Relaxed structures: SnSi3

One point defect at a time was put into SnSi3: Si vacancy (next to 3 Si and 1 Sn); Si vacancy (next to 1 Si and 3 Sn). The perfect cell has 32 atoms. Its lattice was held, and the atoms relaxed.

SnSi3 (R-3m), relaxed in r2SCAN:
{"group": "R-3m", "cell": {"a": 4.047, "c": 39.826}, "sites": [["Si", "6c", 0, 0, 0.0293], ["Si", "6c", 0, 0, 0.2143], ["Si", "6c", 0, 0, 0.4703], ["Sn", "6c", 0, 0, 0.2797]]}

SnSi3 (R-3m), relaxed in PBEsol:
{"group": "R-3m", "cell": {"a": 4.032, "c": 39.715}, "sites": [["Si", "6c", 0, 0, 0.0293], ["Si", "6c", 0, 0, 0.2139], ["Si", "6c", 0, 0, 0.4703], ["Sn", "6c", 0, 0, 0.2793]]}

A neutral Si vacancy (next to 1 Si and 3 Sn) in SnSi3 (R-3m), 32-atom cell, relaxed in r2SCAN:
{"group": "R3m", "cell": {"a": 8.094, "c": 39.826}, "sites": [["Si", "3a", 0, 0, 0.019], ["Si", "3a", 0, 0, 0.2149], ["Si", "3a", 0, 0, 0.4698], ["Si", "3a", 0, 0, 0.5304], ["Si", "3a", 0, 0, 0.7858], ["Si", "9b", 0.0003, 0.5001, 0.5301], ["Si", "9b", 0.0022, 0.5011, 0.7853], ["Si", "9b", 0.003, 0.5015, 0.0296], ["Si", "9b", 0.1668, 0.3336, 0.8038], ["Si", "9b", 0.1677, 0.3353, 0.5486], ["Si", "9b", 0.1682, 0.3364, 0.3045], ["Sn", "3a", 0, 0, 0.2806], ["Sn", "3a", 0, 0, 0.7202], ["Sn", "9b", 0.0151, 0.5075, 0.7189], ["Sn", "9b", 0.1819, 0.3639, 0.6155]]}

A neutral Si vacancy (next to 1 Si and 3 Sn) in SnSi3 (R-3m), 32-atom cell, relaxed in PBEsol:
{"group": "R3m", "cell": {"a": 8.063, "c": 39.715}, "sites": [["Si", "3a", 0, 0, 0.0147], ["Si", "3a", 0, 0, 0.2152], ["Si", "3a", 0, 0, 0.4699], ["Si", "3a", 0, 0, 0.5311], ["Si", "3a", 0, 0, 0.786], ["Si", "9b", 0.0004, 0.5002, 0.5304], ["Si", "9b", 0.0027, 0.5013, 0.7853], ["Si", "9b", 0.0045, 0.5023, 0.0292], ["Si", "9b", 0.1668, 0.3336, 0.8039], ["Si", "9b", 0.168, 0.336, 0.5491], ["Si", "9b", 0.1704, 0.3409, 0.3041], ["Sn", "3a", 0, 0, 0.2811], ["Sn", "3a", 0, 0, 0.7203], ["Sn", "9b", 0.0214, 0.5107, 0.7186], ["Sn", "9b", 0.1892, 0.3784, 0.6163]]}
